Relaxed structures: Ta3CN2

In Ta3CN2, one Ta atom in 12 (next to 6 N) was replaced by V, Nb or Sb. All runs used one cell of 24 atoms, in which the atoms and the lattice relaxed.

Ta3CN2 (P-6m2), relaxed in PBE (VASP):
{"group": "P-6m2", "cell": {"a": 2.986, "c": 8.66}, "sites": [["C", "1c", "1/3", "2/3", 0], ["N", "2h", "1/3", "2/3", 0.3367], ["Ta", "1f", "2/3", "1/3", 0.5], ["Ta", "2i", "2/3", "1/3", 0.1644]]}

V substituting for Ta (next to 6 N) in Ta3CN2 (P-6m2), 1 in 12, relaxed in PBE (VASP):
{"group": "P-6m2", "cell": {"a": 5.947, "c": 8.606}, "sites": [["C", "1c", "1/3", "2/3", 0], ["C", "3j", 0.3318, 0.1659, 0], ["N", "2h", "1/3", "2/3", 0.3378], ["N", "6n", 0.3317, 0.1659, 0.3392], ["Ta", "2g", 0, 0, 0.1682], ["Ta", "3k", 0.5013, 0.0025, 0.5], ["Ta", "6n", 0.0001, 0.5, 0.165], ["V", "1b", 0, 0, 0.5]]}

Nb substituting for Ta (next to 6 N) in Ta3CN2 (P-6m2), 1 in 12, relaxed in PBE (VASP):
{"group": "P-6m2", "cell": {"a": 5.974, "c": 8.654}, "sites": [["C", "1c", "1/3", "2/3", 0], ["C", "3j", 0.3329, 0.1665, 0], ["N", "2h", "1/3", "2/3", 0.337], ["N", "6n", 0.3354, 0.1677, 0.3364], ["Nb", "1b", 0, 0, 0.5], ["Ta", "2g", 0, 0, 0.165], ["Ta", "3k", 0.5005, 0.001, 0.5], ["Ta", "6n", 0.5, 0, 0.1645]]}

Sb substituting for Ta (next to 6 N) in Ta3CN2 (P-6m2), 1 in 12, relaxed in PBE (VASP):
{"group": "P-6m2", "cell": {"a": 6.017, "c": 8.726}, "sites": [["C", "1c", "1/3", "2/3", 0], ["C", "3j", 0.334, 0.167, 0], ["N", "2h", "1/3", "2/3", 0.3399], ["N", "6n", 0.3563, 0.1781, 0.3233], ["Sb", "1b", 0, 0, 0.5], ["Ta", "2g", 0, 0, 0.1623], ["Ta", "3k", 0.501, 0.002, 0.5], ["Ta", "6n", 0.0014, 0.5007, 0.1633]]}
